Relaxed structures: RuAg2O5

In RuAg2O5, a fraction x of the Ag atoms was replaced by Au. Every composition used one cell of 16 atoms with 4 of these sites, and the atoms and the lattice relaxed.

RuAg2O5 (I4mm), relaxed in r2SCAN+D3(BJ) (VASP):
{"group": "I4mm", "cell": {"a": 6.011, "c": 6.446}, "sites": [["Ag", "4b", 0, 0.5, 0.3138], ["O", "2a", 0, 0, 0.938], ["O", "8c", 0.2056, 0.2056, 0.3003], ["Ru", "2a", 0, 0, 0.1957]]}

Ru2Ag3AuO10 (Pmm2), spin-polarized, relaxed in rev-vdW-DF2 (VASP):
{"group": "Pmm2", "cell": {"a": 5.886, "b": 6.223, "c": 6.585}, "sites": [["Ag", "1b", 0, 0.5, 0.0392], ["Ag", "1b", 0, 0.5, 0.516], ["Ag", "1c", 0.5, 0, 0.5112], ["Au", "1c", 0.5, 0, 0.0106], ["O", "1a", 0, 0, 0.64], ["O", "1d", 0.5, 0.5, 0.1446], ["O", "4i", 0.2178, 0.1962, 0.9974], ["O", "4i", 0.2915, 0.2978, 0.5011], ["Ru", "1a", 0, 0, 0.8933], ["Ru", "1d", 0.5, 0.5, 0.3993]]}

RuAgAuO5 (Imm2), relaxed in r2SCAN+D3(BJ) (VASP):
{"group": "Imm2", "cell": {"a": 5.742, "b": 6.417, "c": 6.262}, "sites": [["Ag", "2b", 0, 0.5, 0.3242], ["Au", "2b", 0, 0.5, 0.8158], ["O", "2a", 0, 0, 0.9249], ["O", "8e", 0.2191, 0.1908, 0.3019], ["Ru", "2a", 0, 0, 0.1901]]}

RuAgAuO5 (Imm2), relaxed in rev-vdW-DF2 (VASP):
{"group": "Imm2", "cell": {"a": 5.793, "b": 6.426, "c": 6.336}, "sites": [["Ag", "2b", 0, 0.5, 0.3242], ["Au", "2b", 0, 0.5, 0.8154], ["O", "2a", 0, 0, 0.9273], ["O", "8e", 0.2183, 0.1916, 0.3011], ["Ru", "2a", 0, 0, 0.1912]]}

Ru2AgAu3O10 (Pmm2), unstable to distortion according to a learned potential, relaxed in rev-vdW-DF2 (VASP):
{"group": "Pmm2", "cell": {"a": 5.883, "b": 6.248, "c": 6.434}, "sites": [["Ag", "1b", 0, 0.5, 0.0343], ["Au", "1b", 0, 0.5, 0.5181], ["Au", "1c", 0.5, 0, 0.0141], ["Au", "1c", 0.5, 0, 0.5162], ["O", "1a", 0, 0, 0.6351], ["O", "1d", 0.5, 0.5, 0.1332], ["O", "4i", 0.2175, 0.1955, 0.0009], ["O", "4i", 0.2901, 0.2996, 0.5015], ["Ru", "1a", 0, 0, 0.8947], ["Ru", "1d", 0.5, 0.5, 0.3928]]}
